Relaxed structures from a DFT study of Na on Ga's site in ZnInGaO4 (R3m)

They can include metastable forms and reference structures, such as a clean host or a free molecule. Learned potentials proposed many of the starting structures, and made any amorphous part.

A periodic cell (Ga8In9NaO36Zn9, charge -2), relaxed in r2SCAN:
63
Lattice="-4.966 -8.6013 0 4.966 -8.6013 0 -1.6553 -4.7785 8.5883" pbc="T T T"
Zn 1.642 -14.354 0.078
Zn -0.014 -11.46 0.092
Zn 3.318 -11.451 0.077
O 1.654 -12.426 0.163
O -0.056 -15.309 0.533
O -1.71 -12.459 0.537
O -0.001 -9.496 0.535
O 3.294 -9.503 0.533
O -1.611 -6.714 0.518
O 0.04 -3.854 0.517
O -3.303 -9.566 0.559
O 1.657 -6.694 0.559
O 1.652 -14.544 2.427
Na 1.664 -12.43 2.441
O -0.166 -11.373 2.419
O 3.489 -11.362 2.427
O 0.012 -17.211 2.476
Ga 0.004 -15.322 2.546
O -1.649 -14.343 2.537
Ga -1.665 -12.417 2.521
O -3.309 -11.459 2.53
Ga -0.012 -9.553 2.521
Ga 3.338 -9.547 2.546
O -1.664 -8.61 2.527
O 1.663 -8.604 2.536
Ga -1.657 -6.708 2.513
Ga 1.658 -6.693 2.523
O 0.005 -5.738 2.493
Ga 0.013 -3.815 2.514
Ga -3.317 -9.555 2.551
O -1.623 -18.123 4.52
O -3.321 -15.288 4.469
O -0.016 -15.342 4.52
O -4.951 -12.451 4.473
O -1.671 -12.438 4.485
O -3.338 -9.542 4.511
O 0.001 -9.539 4.484
O -1.626 -6.695 4.473
O 1.666 -12.432 4.615
In -1.66 -14.343 5.543
In 1.661 -14.328 5.526
In -3.319 -11.472 5.541
In 0.018 -11.479 5.513
In 3.304 -11.48 5.528
In -1.657 -8.597 5.543
In 1.657 -8.598 5.544
In -0.002 -5.734 5.547
In -0.004 -17.204 5.763
O -1.728 -16.206 6.644
O -3.317 -13.386 6.601
O -0.034 -13.387 6.61
O -4.973 -10.592 6.624
O -1.643 -10.522 6.586
O 1.644 -10.481 6.612
O -3.248 -7.603 6.624
O 0.001 -7.639 6.601
O -1.621 -4.801 6.627
Zn -3.321 -13.385 8.564
Zn -0.002 -13.375 8.56
Zn -1.645 -10.522 8.555
Zn 1.649 -10.518 8.562
Zn -0.003 -7.641 8.564
Zn -1.657 -4.781 8.585

A periodic cell (Ga8In9NaO36Zn9), relaxed in r2SCAN:
63
Lattice="-4.966 -8.6013 0 4.966 -8.6013 0 -1.6553 -4.7785 8.5883" pbc="T T T"
O 1.589 -12.444 0.005
Zn -0.103 -11.425 0.046
Zn 4.911 -8.658 0.015
Zn -1.663 -8.588 0.015
Zn 1.574 -2.879 0.016
Zn -0.025 -5.717 0.076
O -1.771 -12.476 0.522
O -3.324 -9.564 0.546
O 0.049 -9.46 0.489
O 1.657 -6.732 0.537
O -0.004 -15.318 0.562
O -1.698 -6.674 0.592
O 3.265 -9.639 0.654
O -0.124 -3.759 0.666
Na 1.437 -12.607 2.134
O -0.221 -11.356 2.36
O 0.012 -5.758 2.44
O -0.027 -17.261 2.472
O -1.653 -14.342 2.51
Ga -1.704 -12.413 2.503
Ga -3.318 -9.561 2.55
Ga -0.01 -9.555 2.495
O -1.657 -8.625 2.497
Ga -1.654 -6.732 2.542
Ga 1.662 -6.698 2.535
Ga -0.028 -15.369 2.569
O -3.358 -11.47 2.554
Ga 3.273 -9.542 2.639
O 1.642 -8.598 2.594
Ga -0.008 -3.873 2.614
O 1.634 -14.595 2.821
O 3.175 -11.541 2.782
O 2.341 -11.984 3.974
O -0.103 -15.373 4.536
O -3.322 -15.258 4.481
O -4.904 -12.473 4.518
O -1.598 -12.415 4.486
O 0.014 -9.577 4.495
O -3.309 -9.527 4.503
O -1.487 -6.723 4.486
O -1.588 -18.101 4.564
In 1.707 -14.407 5.274
In -3.262 -11.459 5.503
In -1.635 -8.609 5.549
In 1.661 -8.584 5.532
In -1.656 -14.319 5.555
In -0.038 -11.394 5.601
In 0.037 -5.734 5.643
In 3.413 -11.44 5.693
In -0.01 -17.178 5.783
O 0.19 -13.33 6.447
O -3.236 -7.566 6.548
O -1.758 -16.177 6.638
O -3.275 -13.341 6.634
O -4.872 -10.572 6.611
O 1.666 -10.562 6.587
O -0.002 -7.666 6.646
O -1.736 -4.795 6.575
O -1.66 -10.488 6.678
Zn 1.586 -16.247 8.503
Zn 0.059 -13.391 8.487
Zn -4.98 -10.557 8.563
Zn 1.645 -10.535 8.586

A periodic cell (Ga8In9NaO36Zn9, charge -1, atomic moments summing to 0.9 μB), relaxed in r2SCAN:
63
Lattice="-4.966 -8.6013 0 4.966 -8.6013 0 -1.6553 -4.7785 8.5883" pbc="T T T"
Zn -4.954 -8.612 0.004
Zn 1.644 -14.359 0.106
Zn -0.026 -11.451 0.104
Zn 3.32 -11.448 0.102
O 1.65 -12.423 0.185
O -0.063 -15.314 0.524
O -1.719 -12.458 0.524
O -0.006 -9.489 0.526
O 3.296 -9.499 0.524
O -1.601 -6.717 0.515
O 0.044 -3.862 0.517
O -3.294 -9.572 0.56
O 1.653 -6.69 0.564
O 1.646 -14.547 2.337
O -0.172 -11.372 2.344
O 3.479 -11.365 2.352
O 0.01 -17.212 2.471
O -1.649 -14.344 2.528
Ga -1.677 -12.421 2.516
Na 1.652 -12.431 2.482
O -3.312 -11.461 2.538
Ga -3.314 -9.56 2.548
Ga -0.015 -9.545 2.517
Ga 3.334 -9.54 2.547
O -1.666 -8.61 2.541
O 1.663 -8.606 2.527
Ga -1.649 -6.714 2.512
Ga 1.658 -6.694 2.525
O 0.004 -5.74 2.52
Ga 0.018 -3.82 2.51
Ga -0.009 -15.328 2.552
O -1.62 -18.145 4.516
O -3.305 -15.299 4.473
O 0.004 -15.335 4.516
O -4.978 -12.424 4.469
O -1.653 -12.433 4.472
O 0.008 -9.563 4.472
O -3.349 -9.542 4.513
O -1.669 -6.684 4.468
O 1.67 -12.441 4.632
In -1.654 -14.341 5.541
In -3.317 -11.474 5.534
In 0.018 -11.485 5.536
In -1.66 -8.601 5.53
In 1.659 -8.604 5.543
In -0.005 -5.735 5.518
In 1.655 -14.325 5.585
In 3.299 -11.483 5.573
In 0.001 -17.209 5.74
O -3.32 -13.386 6.579
O -0.042 -13.391 6.624
O -1.647 -10.521 6.577
O 1.643 -10.479 6.622
O -0.004 -7.64 6.577
O -1.608 -4.809 6.637
O -1.708 -16.219 6.666
O -4.968 -10.583 6.665
O -3.257 -7.619 6.661
Zn -3.327 -13.383 8.54
Zn -1.642 -10.522 8.539
Zn -0.011 -7.639 8.54
Zn -0.006 -13.364 8.57
Zn 1.639 -10.516 8.569

A periodic cell (Ga8In9NaO36Zn9), relaxed in r2SCAN:
63
Lattice="-4.966 -8.6013 0 4.966 -8.6013 0 -1.6553 -4.7785 8.5883" pbc="T T T"
Zn -4.908 -8.614 0.004
Zn 1.679 -8.595 0.005
Zn 3.258 -5.744 0.008
Zn -0.204 -11.343 0.096
Zn -3.289 -5.95 0.126
O -0.098 -15.335 0.501
O -1.759 -12.467 0.515
O 3.359 -9.502 0.544
O -0.006 -9.449 0.511
O -1.531 -6.727 0.515
O 0.102 -3.826 0.538
O -3.255 -9.561 0.564
O 1.625 -6.695 0.566
O 2.422 -11.988 1.087
O 1.633 -14.609 2.252
O 3.192 -11.554 2.337
O -0.228 -11.366 2.251
O -0.018 -17.259 2.507
Ga -0.034 -15.359 2.515
O -1.659 -14.339 2.5
Ga -1.721 -12.417 2.518
Ga -3.308 -9.567 2.529
Ga -0.018 -9.557 2.504
Ga 3.278 -9.573 2.504
O 1.654 -8.61 2.495
Ga -1.649 -6.715 2.499
Ga 1.66 -6.698 2.519
Ga -0.013 -3.849 2.49
O -3.361 -11.466 2.556
O -1.661 -8.611 2.582
O 0.009 -5.738 2.569
Na 1.355 -12.608 2.773
O -5.05 -12.348 4.449
O -1.69 -6.657 4.446
O -1.646 -18.23 4.462
O -3.277 -15.323 4.478
O -0.015 -15.312 4.476
O -1.649 -12.429 4.473
O -3.351 -9.565 4.483
O 0.033 -9.596 4.454
O 1.665 -12.41 4.774
In -1.642 -8.607 5.421
In -3.329 -11.458 5.52
In 1.658 -8.618 5.547
In -0.014 -5.725 5.453
In -0.018 -17.219 5.555
In -1.653 -14.343 5.556
In 1.647 -14.321 5.582
In -0.006 -11.475 5.61
In 3.289 -11.475 5.704
O -3.349 -13.373 6.542
O -3.289 -7.656 6.534
O -0.023 -7.631 6.538
O -1.671 -10.483 6.567
O -1.64 -16.276 6.708
O -0.055 -13.422 6.65
O -4.964 -10.481 6.745
O 1.629 -10.44 6.659
O -1.585 -4.844 6.653
Zn -2.981 -7.475 8.372
Zn -3.306 -13.366 8.499
Zn -1.621 -10.488 8.518
Zn 0.023 -7.612 8.489

A periodic cell (Ga24In25NaO100Zn25, charge -2), relaxed in r2SCAN:
175
Lattice="-8.2766 -4.7785 8.5883 0 9.557 8.5883 -8.2766 4.7785 -8.5883" pbc="T T T"
Zn -8.273 4.779 -8.571
O -8.273 4.779 -6.085
Ga -9.92 3.828 -6.019
Ga -6.626 3.828 -6.018
Ga -8.273 6.68 -6.018
O -9.902 3.841 -4.07
O -6.648 3.84 -4.069
O -8.275 6.657 -4.07
In -13.242 1.912 -3.03
In -9.924 1.915 -3.023
In -6.625 1.914 -3.021
In -3.308 1.912 -3.029
In -11.58 4.784 -3.023
In -4.969 4.783 -3.021
In -9.931 7.64 -3.023
In -6.619 7.64 -3.023
In -8.275 10.515 -3.03
In -8.276 4.78 -2.811
O -11.598 2.861 -1.982
O -4.951 2.86 -1.981
O -8.275 8.617 -1.983
O -8.276 2.795 -1.947
O -9.995 5.772 -1.945
O -6.557 5.772 -1.947
Zn -11.6 2.856 -0.015
Zn -4.948 2.859 -0.011
Zn -8.272 8.621 -0.015
Zn -8.277 2.849 0.096
Zn -9.945 5.744 0.099
Zn -6.604 5.746 0.096
O -8.274 4.779 0.178
O -9.991 1.872 0.529
O -6.558 1.873 0.528
O -11.651 4.742 0.529
O -4.899 4.747 0.528
O -9.931 7.723 0.529
O -6.616 7.719 0.529
O -13.263 1.897 0.566
O -3.283 1.898 0.565
O -8.272 10.541 0.566
O -8.274 2.637 2.424
O -10.126 5.849 2.417
O -6.42 5.85 2.424
Ga -11.594 -0.967 2.534
Ga -8.272 -0.95 2.531
Ga -4.952 -0.966 2.533
O -13.243 -0.005 2.526
O -9.946 -0.038 2.517
O -6.6 -0.037 2.516
O -3.302 -0.005 2.526
Ga -13.233 1.913 2.535
Ga -9.932 1.881 2.522
Ga -6.615 1.883 2.518
Ga -3.312 1.915 2.534
O -14.899 2.865 2.527
O -11.586 2.863 2.516
O -4.959 2.866 2.508
O -1.645 2.866 2.526
Ga -14.908 4.775 2.533
Ga -11.609 4.79 2.518
Na -8.272 4.778 2.455
Ga -4.936 4.792 2.518
Ga -1.638 4.776 2.533
O -13.279 5.737 2.517
O -3.266 5.738 2.516
Ga -13.231 7.642 2.53
Ga -3.31 7.644 2.531
Ga -9.95 7.663 2.518
Ga -6.593 7.664 2.522
O -11.606 8.635 2.517
O -8.27 8.605 2.516
O -4.938 8.636 2.516
Ga -11.586 10.527 2.533
Ga -8.271 10.507 2.534
Ga -4.957 10.527 2.534
O -9.928 11.474 2.527
O -6.615 11.475 2.526
O -11.592 -0.961 4.489
O -8.275 -0.958 4.485
O -4.957 -0.96 4.487
O -13.238 1.914 4.479
O -9.949 1.895 4.491
O -6.599 1.9 4.486
O -3.312 1.914 4.478
O -14.904 4.777 4.487
O -11.605 4.77 4.486
O -4.944 4.768 4.486
O -1.646 4.776 4.487
O -13.243 7.648 4.484
O -3.306 7.649 4.485
O -9.932 7.669 4.487
O -6.614 7.672 4.491
O -11.587 10.522 4.488
O -8.275 10.51 4.479
O -4.962 10.522 4.488
O -8.274 4.779 4.626
In -6.619 0.007 5.55
In -8.276 2.883 5.527
In -9.915 5.726 5.528
In -6.633 5.728 5.527
In -3.314 5.732 5.55
In -8.273 -2.866 5.562
In -9.931 0.005 5.554
In -11.583 2.868 5.552
In -4.965 2.869 5.553
In -13.235 5.732 5.55
In -14.894 8.602 5.562
In -11.58 8.599 5.551
In -8.274 8.6 5.552
In -4.969 8.601 5.554
In -1.652 8.601 5.562
O -9.924 -1.913 6.62
O -6.623 -1.911 6.62
O -11.578 0.95 6.615
O -8.275 0.965 6.609
O -4.972 0.951 6.614
O -13.242 3.834 6.614
O -9.962 3.805 6.639
O -6.588 3.806 6.638
O -3.308 3.834 6.614
O -14.894 6.694 6.62
O -11.577 6.686 6.609
O -8.275 6.728 6.639
O -4.971 6.687 6.609
O -1.655 6.694 6.62
O -13.243 9.555 6.62
O -9.939 9.553 6.614
O -6.61 9.554 6.615
O -3.304 9.554 6.62
Zn -9.918 -1.914 8.593
Zn -6.627 -1.915 8.592
Zn -11.566 0.957 8.58
Zn -8.273 0.969 8.572
Zn -4.982 0.955 8.579
Zn -13.23 3.839 8.58
Zn -9.93 3.821 8.584
Zn -6.612 3.821 8.583
Zn -3.316 3.841 8.579
Zn -14.891 6.701 8.592
Zn -11.572 6.683 8.571
Zn -8.271 6.694 8.584
Zn -4.972 6.684 8.572
Zn -1.653 6.701 8.592
Zn -13.247 9.549 8.593
Zn -9.938 9.541 8.581
Zn -6.609 9.542 8.58
Zn -3.299 9.551 8.593
O -9.907 -0.005 9.148
O -6.641 -0.007 9.149
O -13.233 5.757 9.149
O -3.312 5.758 9.148
O -11.601 8.585 9.149
O -4.946 8.586 9.148
O -8.273 -2.87 9.168
O -11.584 2.868 9.155
O -8.271 2.871 9.158
O -4.96 2.866 9.154
O -9.924 5.733 9.159
O -6.62 5.732 9.158
O -14.898 8.603 9.168
O -8.273 8.602 9.155
O -1.649 8.603 9.168
O -8.272 0.964 11.111
Ga -8.271 2.871 11.122
O -9.925 3.823 11.11
O -6.616 3.823 11.107
Ga -9.923 5.732 11.123
Ga -6.619 5.732 11.122
O -11.574 6.685 11.112
O -8.271 6.689 11.11
O -4.968 6.686 11.111
O -8.273 2.872 13.075
O -9.925 5.733 13.077
O -6.622 5.732 13.075
O -8.274 4.779 15.217

A periodic cell (Ga24In25NaO100Zn25), relaxed in r2SCAN:
175
Lattice="-8.2766 -4.7785 8.5883 0 9.557 8.5883 -8.2766 4.7785 -8.5883" pbc="T T T"
Ga -9.913 3.842 -6.055
Ga -6.616 3.834 -6.05
O -8.262 4.79 -6.11
Ga -8.269 6.694 -6.051
O -9.916 3.842 -4.114
O -6.631 3.842 -4.107
O -8.274 6.685 -4.109
In -9.931 1.913 -3.092
In -6.609 1.922 -3.07
In -4.962 4.787 -3.064
In -6.614 7.653 -3.067
In -13.232 1.915 -3.035
In -3.299 1.929 -3.009
In -11.577 4.784 -3.047
In -9.914 7.657 -3.034
In -8.254 10.519 -3.029
In -8.279 4.786 -2.936
O -8.279 2.803 -2.046
O -11.57 2.857 -1.989
O -4.968 2.888 -1.954
O -9.973 5.771 -2.008
O -6.573 5.771 -2.012
O -8.245 8.608 -1.956
Zn -8.287 2.828 -0.094
Zn -6.67 5.719 -0.057
Zn -16.539 0.012 -0.002
Zn -6.617 0.025 0.008
Zn -3.29 0.031 0.009
Zn -14.89 2.859 0.001
Zn -11.565 2.863 -0.02
Zn -5.004 2.912 0.017
Zn -1.653 2.876 0.016
Zn -9.975 5.744 -0.01
Zn -3.351 5.736 0.034
Zn -11.576 8.611 0.001
Zn -8.255 8.58 0.021
Zn -4.977 8.575 0.023
Zn -9.901 11.487 -0.001
O -8.312 4.75 0.087
O -11.618 4.76 0.533
O -9.926 7.658 0.535
O -13.232 1.908 0.552
O -9.912 1.908 0.576
O -6.648 1.939 0.588
O -3.335 1.952 0.562
O -8.255 10.51 0.557
O -5.042 4.829 0.666
O -6.606 7.569 0.656
Na -8.477 4.613 2.19
Ga -11.592 -0.97 2.522
Ga -8.272 -0.963 2.52
Ga -4.949 -0.946 2.526
O -13.231 0.002 2.52
O -9.942 -0.049 2.502
O -6.611 -0.033 2.493
O -3.297 0.016 2.499
Ga -13.224 1.92 2.52
Ga -9.945 1.857 2.546
Ga -6.628 1.878 2.55
Ga -3.311 1.929 2.532
O -14.889 2.873 2.508
O -11.574 2.877 2.507
O -4.979 2.866 2.536
O -1.647 2.882 2.497
Ga -14.916 4.78 2.508
Ga -11.637 4.795 2.517
Ga -1.645 4.792 2.521
O -13.288 5.746 2.483
O -3.297 5.757 2.493
Ga -9.963 7.648 2.516
Ga -13.242 7.653 2.502
Ga -3.285 7.664 2.52
O -11.606 8.629 2.483
O -8.291 8.602 2.501
O -4.941 8.607 2.493
Ga -11.576 10.527 2.51
Ga -8.268 10.515 2.519
Ga -4.955 10.518 2.52
O -9.919 11.483 2.515
O -6.606 11.475 2.519
Ga -4.939 4.758 2.615
O -10.134 5.832 2.567
Ga -6.632 7.69 2.607
O -8.292 2.622 2.839
O -6.688 5.707 2.759
O -7.496 5.257 3.946
O -11.591 -0.973 4.483
O -8.27 -0.961 4.475
O -4.945 -0.971 4.469
O -10.045 1.838 4.526
O -6.495 1.84 4.516
O -13.231 1.925 4.464
O -3.294 1.93 4.469
O -14.899 4.786 4.471
O -11.636 4.764 4.508
O -4.857 4.8 4.531
O -1.619 4.789 4.475
O -13.235 7.65 4.462
O -9.925 7.71 4.495
O -6.559 7.746 4.525
O -3.284 7.668 4.48
O -11.598 10.522 4.456
O -8.265 10.498 4.456
O -4.934 10.543 4.473
In -8.244 2.752 5.352
In -8.264 -2.867 5.54
In -10.001 5.815 5.48
In -14.89 8.613 5.524
In -1.624 8.622 5.535
In -9.947 -0.028 5.59
In -6.594 -0.035 5.578
In -11.6 2.865 5.575
In -4.927 2.872 5.568
In -13.262 5.742 5.563
In -3.239 5.759 5.573
In -11.597 8.629 5.554
In -8.258 8.626 5.568
In -4.918 8.656 5.576
In -6.486 5.811 5.708
O -9.772 3.894 6.42
O -6.694 3.829 6.509
O -8.29 6.641 6.548
O -9.913 -1.922 6.631
O -6.611 -1.932 6.617
O -4.946 0.949 6.624
O -8.268 0.951 6.585
O -13.243 3.825 6.639
O -3.292 3.845 6.626
O -14.891 6.713 6.611
O -11.602 6.71 6.612
O -1.608 6.719 6.617
O -13.249 9.566 6.604
O -9.931 9.57 6.61
O -6.602 9.584 6.63
O -3.268 9.583 6.624
O -11.613 0.949 6.657
O -4.87 6.752 6.664
Zn -9.895 3.833 8.475
Zn -6.634 3.814 8.52
Zn -4.979 0.949 8.582
Zn -8.291 0.958 8.555
Zn -14.89 6.705 8.579
Zn -11.601 6.687 8.589
Zn -8.289 6.689 8.559
Zn -4.935 6.724 8.642
Zn -13.245 9.56 8.575
Zn -9.939 9.557 8.576
O -8.274 -2.857 9.146
O -9.946 0.014 9.138
O -6.648 -0.006 9.123
O -11.541 2.897 9.106
O -8.282 2.876 9.105
O -4.982 2.882 9.108
O -13.255 5.721 9.138
O -9.931 5.714 9.097
O -6.619 5.729 9.081
O -3.275 5.752 9.135
O -14.888 8.605 9.146
O -11.597 8.602 9.13
O -8.276 8.593 9.118
O -4.95 8.642 9.141
O -1.644 8.615 9.145
O -4.965 6.694 11.035
O -8.277 0.974 11.073
Ga -8.268 2.877 11.09
O -9.912 3.832 11.096
O -6.62 3.832 11.067
Ga -9.92 5.731 11.093
Ga -6.616 5.734 11.081
O -11.572 6.681 11.051
O -8.27 6.681 11.052
O -8.258 2.871 13.049
O -6.607 5.747 13.037
O -9.924 5.755 13.051
O -8.255 4.789 15.193

A periodic cell (Ga8In9NaO36Zn9), relaxed in HSE06:
63
Lattice="-4.966 -8.6013 0 4.966 -8.6013 0 -1.6553 -4.7785 8.5883" pbc="T T T"
Zn -0.085 -11.436 0.033
Zn -1.667 -8.593 0.006
Zn 4.92 -8.645 0.004
Zn 1.592 -2.876 0.017
O 1.599 -12.442 0.054
Zn -0.033 -5.721 0.076
O -1.751 -12.48 0.522
O 0.035 -9.477 0.493
O 1.653 -6.723 0.542
O -0.007 -15.318 0.556
O -3.332 -9.559 0.56
O 3.28 -9.623 0.644
O -1.697 -6.68 0.588
O -0.102 -3.778 0.661
Na 1.44 -12.588 2.164
O -0.228 -11.355 2.391
O -0.024 -17.246 2.498
O -1.655 -14.346 2.524
Ga -1.699 -12.415 2.506
O -3.347 -11.474 2.541
Ga -0.021 -9.56 2.502
O -1.657 -8.621 2.509
Ga -1.673 -6.729 2.543
Ga 1.656 -6.702 2.535
O 0.002 -5.764 2.465
Ga -0.017 -15.358 2.564
Ga -3.319 -9.562 2.556
Ga 3.28 -9.524 2.633
O 1.635 -8.604 2.573
Ga 0.007 -3.874 2.605
O 1.63 -14.586 2.791
O 3.233 -11.5 2.771
O 2.425 -11.937 3.899
O -0.085 -15.354 4.547
O -3.326 -15.272 4.481
O -4.891 -12.475 4.512
O -1.609 -12.421 4.504
O 0.01 -9.579 4.515
O -3.308 -9.542 4.502
O -1.525 -6.721 4.499
O -1.602 -18.08 4.56
In 1.696 -14.443 5.352
In -1.664 -14.331 5.544
In -3.275 -11.464 5.511
In -1.641 -8.608 5.544
In 1.655 -8.585 5.541
In -0.067 -11.394 5.629
In 0.027 -5.742 5.611
In -0.013 -17.181 5.745
In 3.408 -11.437 5.667
O 0.178 -13.33 6.452
O -1.738 -4.787 6.549
O -1.746 -16.189 6.623
O -3.288 -13.356 6.617
O -4.893 -10.564 6.595
O 1.662 -10.573 6.568
O -0.007 -7.664 6.635
O -3.247 -7.604 6.558
O -1.676 -10.489 6.67
Zn 1.596 -16.254 8.524
Zn 0.044 -13.393 8.514
Zn -4.98 -10.547 8.555
Zn 1.648 -10.538 8.58

A periodic cell (Ga8In9NaO36Zn9, charge -2), relaxed in HSE06:
63
Lattice="-4.966 -8.6013 0 4.966 -8.6013 0 -1.6553 -4.7785 8.5883" pbc="T T T"
Zn 1.644 -14.351 0.069
Zn -0.011 -11.463 0.083
Zn 3.316 -11.454 0.07
O 1.656 -12.427 0.171
O -0.052 -15.308 0.535
O -1.705 -12.458 0.538
O 0.002 -9.501 0.537
O 3.296 -9.507 0.536
O -1.61 -6.712 0.519
O 0.04 -3.855 0.519
O -3.301 -9.566 0.564
O 1.658 -6.694 0.562
O 1.651 -14.559 2.433
O -0.18 -11.367 2.426
O 3.501 -11.356 2.434
O 0.01 -17.21 2.486
Ga 0.005 -15.323 2.548
O -1.65 -14.342 2.537
Ga -1.67 -12.413 2.52
Na 1.663 -12.43 2.456
O -3.311 -11.458 2.533
Ga -0.019 -9.553 2.521
Ga 3.338 -9.548 2.549
O -1.666 -8.61 2.531
O 1.661 -8.607 2.538
Ga -1.661 -6.712 2.514
Ga 1.656 -6.693 2.522
O 0.001 -5.737 2.499
Ga 0.015 -3.811 2.515
Ga -3.317 -9.556 2.554
O -1.63 -18.128 4.524
O -3.319 -15.288 4.469
O -0.015 -15.331 4.522
O -4.953 -12.452 4.478
O -1.668 -12.441 4.486
O -3.335 -9.545 4.513
O 0.006 -9.541 4.488
O -1.627 -6.691 4.477
O 1.665 -12.431 4.633
In -1.657 -14.344 5.545
In 1.658 -14.327 5.534
In -3.315 -11.475 5.536
In 0.014 -11.48 5.519
In 3.303 -11.478 5.534
In -1.655 -8.595 5.537
In 1.661 -8.597 5.545
In 0 -5.736 5.546
In -0.01 -17.196 5.739
O -1.723 -16.209 6.628
O -3.316 -13.385 6.594
O -0.038 -13.387 6.608
O -4.969 -10.579 6.604
O -1.647 -10.518 6.578
O 1.641 -10.478 6.607
O -3.256 -7.61 6.606
O 0.001 -7.64 6.594
O -1.616 -4.802 6.622
Zn -3.316 -13.385 8.563
Zn -0.001 -13.377 8.56
Zn -1.645 -10.522 8.553
Zn 1.65 -10.518 8.56
Zn -0.001 -7.643 8.562
Zn -1.656 -4.781 8.584

A periodic cell (Ga8In9NaO36Zn9, charge -1, net moment 1 μB), relaxed in HSE06:
63
Lattice="-4.966 -8.6013 0 4.966 -8.6013 0 -1.6553 -4.7785 8.5883" pbc="T T T"
Zn -4.959 -8.61 0.007
Zn -0.134 -11.395 0.062
Zn -3.313 -5.884 0.059
Zn -1.531 -2.795 0.05
O 1.649 -12.424 0.206
O -0.068 -15.314 0.523
O -1.723 -12.461 0.53
O -0.006 -9.487 0.529
O 3.293 -9.495 0.523
O -1.588 -6.719 0.517
O 0.052 -3.872 0.517
O -3.297 -9.569 0.567
O 1.647 -6.69 0.573
O 1.653 -14.536 2.344
O -0.173 -11.373 2.348
O 3.47 -11.378 2.346
O 0.003 -17.211 2.507
Ga 0.003 -15.311 2.535
O -1.651 -14.341 2.527
Ga -1.675 -12.415 2.523
O -3.319 -11.467 2.53
Ga -3.309 -9.562 2.537
Ga -0.02 -9.552 2.523
Ga 3.323 -9.56 2.535
O -1.663 -8.603 2.531
O 1.66 -8.607 2.526
Ga -1.66 -6.708 2.523
Ga 1.659 -6.695 2.529
O 0.002 -5.737 2.542
Ga 0.007 -3.814 2.522
Na 1.646 -12.431 2.604
O -1.644 -18.161 4.505
O -3.297 -15.303 4.488
O 0.003 -15.306 4.504
O -4.975 -12.416 4.49
O -1.658 -12.432 4.481
O -3.324 -9.554 4.491
O 0.003 -9.556 4.48
O -1.666 -6.69 4.487
O 1.669 -12.438 4.699
In -1.652 -14.338 5.549
In -3.314 -11.472 5.535
In 0.009 -11.476 5.543
In -1.655 -8.6 5.532
In 1.654 -8.607 5.55
In -0.007 -5.734 5.518
In 0.005 -17.207 5.582
In 1.661 -14.331 5.599
In 3.304 -11.481 5.601
O -1.658 -16.25 6.638
O -3.323 -13.387 6.58
O -0.05 -13.395 6.62
O -4.961 -10.528 6.634
O -1.652 -10.516 6.572
O 1.641 -10.466 6.622
O -3.292 -7.644 6.63
O -0.002 -7.636 6.581
O -1.595 -4.816 6.645
Zn -3.32 -13.383 8.545
Zn -1.634 -10.529 8.538
Zn -0.005 -7.643 8.545
Zn -0.011 -13.359 8.569
Zn 1.628 -10.52 8.569

A periodic cell (Ga8In9NaO36Zn9), relaxed in DD-RSH-CAM:
63
Lattice="-4.966 -8.6013 0 4.966 -8.6013 0 -1.6553 -4.7785 8.5883" pbc="T T T"
Zn -0.075 -11.441 0.034
Zn -1.668 -8.596 0.01
Zn 4.928 -8.637 0.015
Zn 1.601 -2.876 0.021
O 1.604 -12.44 0.089
Zn -0.039 -5.725 0.091
O -1.746 -12.482 0.529
O 0.028 -9.481 0.505
O -0.008 -15.315 0.563
O -3.334 -9.561 0.571
O 3.283 -9.617 0.645
O -1.7 -6.682 0.595
O 1.65 -6.721 0.554
O -0.092 -3.785 0.665
Na 1.459 -12.567 2.19
O -0.236 -11.353 2.395
O -0.022 -17.239 2.504
O -1.66 -14.348 2.528
Ga -1.698 -12.414 2.508
O -3.342 -11.475 2.532
Ga -0.028 -9.563 2.508
O -1.657 -8.618 2.51
Ga -1.682 -6.73 2.548
Ga 1.651 -6.704 2.538
O -0.002 -5.765 2.476
Ga -0.013 -15.351 2.564
Ga -3.317 -9.564 2.556
Ga 3.283 -9.515 2.627
O 1.632 -8.606 2.566
Ga 0.02 -3.873 2.603
O 1.627 -14.587 2.781
O 3.277 -11.477 2.765
O 2.474 -11.917 3.867
O -3.33 -15.277 4.478
O -0.081 -15.346 4.544
O -4.88 -12.479 4.508
O -1.616 -12.422 4.508
O -3.305 -9.551 4.495
O 0.004 -9.583 4.52
O -1.541 -6.725 4.502
O -1.613 -18.071 4.552
In 1.691 -14.46 5.379
In -1.67 -14.335 5.534
In -3.28 -11.468 5.51
In -1.645 -8.612 5.538
In 1.651 -8.586 5.54
In -0.083 -11.392 5.644
In 0.022 -5.745 5.595
In -0.018 -17.183 5.71
In 3.409 -11.435 5.651
O 0.169 -13.332 6.445
O -1.736 -4.784 6.531
O -1.74 -16.196 6.61
O -3.292 -13.362 6.609
O -4.904 -10.556 6.581
O 1.659 -10.578 6.555
O -0.011 -7.665 6.624
O -3.259 -7.624 6.553
O -1.687 -10.49 6.668
Zn 1.601 -16.259 8.526
Zn 0.034 -13.394 8.534
Zn -4.979 -10.539 8.549
Zn 1.648 -10.539 8.587
